Computed properties of CuAgZnSiTe4 (I-4)

This crystal was built from Cu2HgSiTe4 (I-42m) by replacing 50% of the Cu by Ag in an ordered pattern, then replacing Hg by Zn.

Our DFT code relaxed the cell in HSE06, with our DFT code's soft PAW datasets, plane waves to 420 eV, Gaussian smearing of 0.1 eV. A copy was also relaxed with r2SCAN (our DFT code) and the machine-learned potential PET-OMat-S.

Computing times, on virtual CPUs of a shared AMD EPYC server
Method | k-points | One run
HSE06 (our DFT code) | 8×8×8 | 92 s on 16 CPUs
HSE06 (VASP) | 3×3×3 | not given
r2SCAN (our DFT code) | 8×8×8 | 3.7 min on 1 CPU
HISS (our DFT code) | 5×5×5 | 2.2 min on 4 CPUs
PET-OMat-S | n/a | under 1 s on 1 CPU
One run is the wall time to compute the 8-atom cell from scratch, at fixed geometry with those k-points, plus any analysis of its bands, orbitals and charges, which differs between methods. Semilocal runs correct the energies, forces and stresses of HSE06 (VASP) for a coarse k-mesh, and a single run's time leaves them out.

Spin-orbit coupling is left out of the properties listed below, though the crystal holds Te.

data_CuAgZnSiTe4
_symmetry_space_group_name_H-M 'I-4'
_symmetry_Int_Tables_number 82
_cell_length_a 6.078
_cell_length_b 6.078
_cell_length_c 12.339
_cell_angle_alpha 90
_cell_angle_beta 90
_cell_angle_gamma 90
loop_
_atom_site_label
_atom_site_fract_x
_atom_site_fract_y
_atom_site_fract_z
Si1 0 0 0.5
Ag1 0.5 0 0.25
Cu1 0 0.5 0.25
Te1 0.2498 0.2737 0.1218
Zn1 0 0 0

Band gap (eV): HSE06 gives 1.00, r2SCAN gives 0.45
Formation energy (eV/atom): HSE06 gives −0.284, r2SCAN gives −0.210, PET-OMat-S gives −0.173
Volume per atom (Å³): HSE06 gives 28.49, r2SCAN gives 28.21, PET-OMat-S gives 29.00
Bulk modulus (GPa): PET-OMat-S gives 46
Harmonic-mean electron mass (m_e): r2SCAN gives 0.083
Harmonic-mean hole mass (m_e): r2SCAN gives 0.18

In HSE06 the gap is direct; the valence edge is mainly Te p. LDA in the program GPAW disagrees on the band gap, giving 0.03 eV. Local-orbital PBEsol in the program GPAW disagrees on the band gap, giving 0.09 eV.

At 0 K, PET-OMat-S finds no imaginary vibration in a supercell of 64 atoms.